Relaxed structures: SnGe11

One point defect at a time was put into SnGe11: Ge vacancy (site 4 of 7); Sn vacancy; Ge-on-Sn antisite. The perfect cell has 48 atoms. Its lattice was held, and the atoms relaxed.

A neutral Ge vacancy (site 4 of 7) in SnGe11 (R3), 48-atom cell, relaxed in r2SCAN:
{"group": "R3", "cell": {"a": 14.032, "c": 20.077}, "sites": [["Ge", "3a", 0, 0, 0.1844], ["Ge", "3a", 0, 0, 0.309], ["Ge", "3a", 0, 0, 0.5356], ["Ge", "3a", 0, 0, 0.8532], ["Ge", "9b", 0.0003, 0.8401, 0.4789], ["Ge", "9b", 0.0004, 0.5006, 0.6466], ["Ge", "9b", 0.0009, 0.5009, 0.1852], ["Ge", "9b", 0.0012, 0.8355, 0.8102], ["Ge", "9b", 0.0015, 0.3346, 0.8122], ["Ge", "9b", 0.0022, 0.5006, 0.5223], ["Ge", "9b", 0.0089, 0.3404, 0.6886], ["Ge", "9b", 0.0093, 0.8714, 0.6865], ["Ge", "9b", 0.0102, 0.5057, 0.3105], ["Ge", "9b", 0.1564, 0.6714, 0.6899], ["Ge", "9b", 0.1644, 0.6685, 0.8128], ["Ge", "9b", 0.1661, 0.1607, 0.3553], ["Ge", "9b", 0.1666, 0.8308, 0.183], ["Sn", "3a", 0, 0, 0.9825], ["Sn", "9b", 0.17, 0.8257, 0.3138]]}

A neutral Ge vacancy (site 4 of 7) in SnGe11 (R3), 48-atom cell, relaxed in PBEsol:
{"group": "R3", "cell": {"a": 14.029, "c": 20.032}, "sites": [["Ge", "3a", 0, 0, 0.1842], ["Ge", "3a", 0, 0, 0.3089], ["Ge", "3a", 0, 0, 0.5405], ["Ge", "3a", 0, 0, 0.8527], ["Ge", "9b", 0.0001, 0.5002, 0.6467], ["Ge", "9b", 0.0002, 0.5009, 0.1849], ["Ge", "9b", 0.0004, 0.8412, 0.4803], ["Ge", "9b", 0.001, 0.8359, 0.8081], ["Ge", "9b", 0.0013, 0.3346, 0.8124], ["Ge", "9b", 0.0031, 0.5014, 0.522], ["Ge", "9b", 0.0094, 0.3398, 0.6885], ["Ge", "9b", 0.01, 0.8794, 0.6836], ["Ge", "9b", 0.0118, 0.5078, 0.3103], ["Ge", "9b", 0.1561, 0.6717, 0.6898], ["Ge", "9b", 0.1644, 0.6687, 0.813], ["Ge", "9b", 0.1656, 0.1605, 0.356], ["Ge", "9b", 0.1664, 0.8307, 0.1837], ["Sn", "3a", 0, 0, 0.9827], ["Sn", "9b", 0.1695, 0.8236, 0.3151]]}

A neutral Sn vacancy in SnGe11 (R3), 48-atom cell, relaxed in r2SCAN:
{"group": "R3", "cell": {"a": 14.032, "c": 20.077}, "sites": [["Ge", "3a", 0, 0, 0.1876], ["Ge", "3a", 0, 0, 0.3115], ["Ge", "3a", 0, 0, 0.5228], ["Ge", "3a", 0, 0, 0.647], ["Ge", "3a", 0, 0, 0.8712], ["Ge", "9b", 0.0005, 0.3352, 0.4783], ["Ge", "9b", 0.0023, 0.5012, 0.848], ["Ge", "9b", 0.0025, 0.839, 0.8158], ["Ge", "9b", 0.0072, 0.5042, 0.6465], ["Ge", "9b", 0.0088, 0.341, 0.6882], ["Ge", "9b", 0.0113, 0.8411, 0.6914], ["Ge", "9b", 0.1487, 0.148, 0.0162], ["Ge", "9b", 0.1661, 0.1641, 0.1414], ["Ge", "9b", 0.1662, 0.8323, 0.52], ["Ge", "9b", 0.1664, 0.1653, 0.4791], ["Ge", "9b", 0.1669, 0.8326, 0.8553], ["Ge", "9b", 0.169, 0.1589, 0.3562], ["Ge", "9b", 0.1694, 0.8282, 0.6448], ["Sn", "9b", 0.1657, 0.8321, 0.3122]]}

A neutral Sn vacancy in SnGe11 (R3), 48-atom cell, relaxed in PBEsol:
{"group": "R3", "cell": {"a": 14.029, "c": 20.032}, "sites": [["Ge", "3a", 0, 0, 0.1879], ["Ge", "3a", 0, 0, 0.312], ["Ge", "3a", 0, 0, 0.5229], ["Ge", "3a", 0, 0, 0.6472], ["Ge", "3a", 0, 0, 0.8756], ["Ge", "9b", 0.0009, 0.3355, 0.4784], ["Ge", "9b", 0.0025, 0.84, 0.8166], ["Ge", "9b", 0.0034, 0.5019, 0.8476], ["Ge", "9b", 0.0095, 0.3417, 0.6879], ["Ge", "9b", 0.0099, 0.5068, 0.6468], ["Ge", "9b", 0.0121, 0.8412, 0.6917], ["Ge", "9b", 0.1374, 0.1368, 0.0135], ["Ge", "9b", 0.1651, 0.1628, 0.1398], ["Ge", "9b", 0.1663, 0.8321, 0.5204], ["Ge", "9b", 0.1667, 0.1656, 0.4795], ["Ge", "9b", 0.1668, 0.8317, 0.8553], ["Ge", "9b", 0.1695, 0.8256, 0.6455], ["Ge", "9b", 0.1701, 0.1591, 0.3563], ["Sn", "9b", 0.1656, 0.8321, 0.3122]]}

A neutral Ge-on-Sn antisite in SnGe11 (R3), 48-atom cell, relaxed in r2SCAN:
{"group": "R3", "cell": {"a": 14.032, "c": 20.077}, "sites": [["Ge", "3a", 0, 0, 0.1863], ["Ge", "3a", 0, 0, 0.3109], ["Ge", "3a", 0, 0, 0.5235], ["Ge", "3a", 0, 0, 0.6477], ["Ge", "3a", 0, 0, 0.8555], ["Ge", "3a", 0, 0, 0.9792], ["Ge", "9b", 0.0003, 0.5001, 0.186], ["Ge", "9b", 0.0007, 0.5007, 0.8489], ["Ge", "9b", 0.002, 0.3339, 0.812], ["Ge", "9b", 0.0024, 0.8348, 0.8139], ["Ge", "9b", 0.0024, 0.501, 0.647], ["Ge", "9b", 0.0086, 0.3407, 0.6888], ["Ge", "9b", 0.0104, 0.8412, 0.6902], ["Ge", "9b", 0.1653, 0.1644, 0.479], ["Ge", "9b", 0.1669, 0.1579, 0.3559], ["Ge", "9b", 0.1671, 0.3342, 0.8561], ["Ge", "9b", 0.1671, 0.1657, 0.0201], ["Ge", "9b", 0.1673, 0.1657, 0.1442], ["Ge", "9b", 0.1675, 0.3356, 0.6441], ["Sn", "9b", 0.166, 0.8326, 0.3126]]}

A neutral Ge-on-Sn antisite in SnGe11 (R3), 48-atom cell, relaxed in PBEsol:
{"group": "R3", "cell": {"a": 14.029, "c": 20.032}, "sites": [["Ge", "3a", 0, 0, 0.1861], ["Ge", "3a", 0, 0, 0.3106], ["Ge", "3a", 0, 0, 0.5237], ["Ge", "3a", 0, 0, 0.6479], ["Ge", "3a", 0, 0, 0.8555], ["Ge", "3a", 0, 0, 0.9793], ["Ge", "9b", 0.0003, 0.5002, 0.1857], ["Ge", "9b", 0.0008, 0.5007, 0.8489], ["Ge", "9b", 0.0021, 0.3338, 0.8122], ["Ge", "9b", 0.0024, 0.8348, 0.814], ["Ge", "9b", 0.0025, 0.5011, 0.6472], ["Ge", "9b", 0.0088, 0.3407, 0.6888], ["Ge", "9b", 0.0105, 0.8412, 0.6902], ["Ge", "9b", 0.1651, 0.1643, 0.4791], ["Ge", "9b", 0.1667, 0.1577, 0.3559], ["Ge", "9b", 0.1671, 0.3343, 0.8563], ["Ge", "9b", 0.1672, 0.1656, 0.02], ["Ge", "9b", 0.1674, 0.1657, 0.1442], ["Ge", "9b", 0.1676, 0.3356, 0.6438], ["Sn", "9b", 0.166, 0.8325, 0.3128]]}
